Relaxed structures: MoSeTe

In MoSeTe, one Mo atom in 8 (next to 6 Se) was replaced by Cr, Fe or Bi. All runs used one cell of 24 atoms, in which the atoms and the lattice relaxed.

Cr substituting for Mo (next to 6 Se) in MoSeTe (P-6m2), 1 in 8, relaxed in rev-vdW-DF2 (VASP) (doubtful):
{"group": "P-6m2", "cell": {"a": 6.816, "c": 13.492}, "sites": [["Cr", "1b", 0, 0, 0.5], ["Mo", "1c", "1/3", "2/3", 0], ["Mo", "3j", 0.3336, 0.1668, 0], ["Mo", "3k", 0.0018, 0.5009, 0.5], ["Se", "2h", "1/3", "2/3", 0.3776], ["Se", "6n", 0.3238, 0.1619, 0.3815], ["Te", "2g", 0, 0, 0.1379], ["Te", "6n", 0.5001, 0.0002, 0.1383]]}

Fe substituting for Mo (next to 6 Se) in MoSeTe (P-6m2), 1 in 8, spin-polarized, relaxed in rev-vdW-DF2 (VASP):
{"group": "P-6m2", "cell": {"a": 6.863, "c": 13.358}, "sites": [["Fe", "1b", 0, 0, 0.5], ["Mo", "1c", "1/3", "2/3", 0], ["Mo", "3j", 0.3335, 0.1668, 0], ["Mo", "3k", 0.0044, 0.5022, 0.5], ["Se", "2h", "1/3", "2/3", 0.3765], ["Se", "6n", 0.3236, 0.1618, 0.3826], ["Te", "2g", 0, 0, 0.1385], ["Te", "6n", 0.5002, 0.0003, 0.139]]}

Bi substituting for Mo (next to 6 Se) in MoSeTe (P-6m2), 1 in 8, spin-polarized, relaxed in rev-vdW-DF2 (VASP):
{"group": "P-6m2", "cell": {"a": 7.072, "c": 13.252}, "sites": [["Bi", "1b", 0, 0, 0.5], ["Mo", "1c", "1/3", "2/3", 0], ["Mo", "3j", 0.3334, 0.1667, 0], ["Mo", "3k", 0.5054, 0.0108, 0.5], ["Se", "2h", "1/3", "2/3", 0.3823], ["Se", "6n", 0.3647, 0.1823, 0.3719], ["Te", "2g", 0, 0, 0.1371], ["Te", "6n", 0.0005, 0.5002, 0.1368]]}
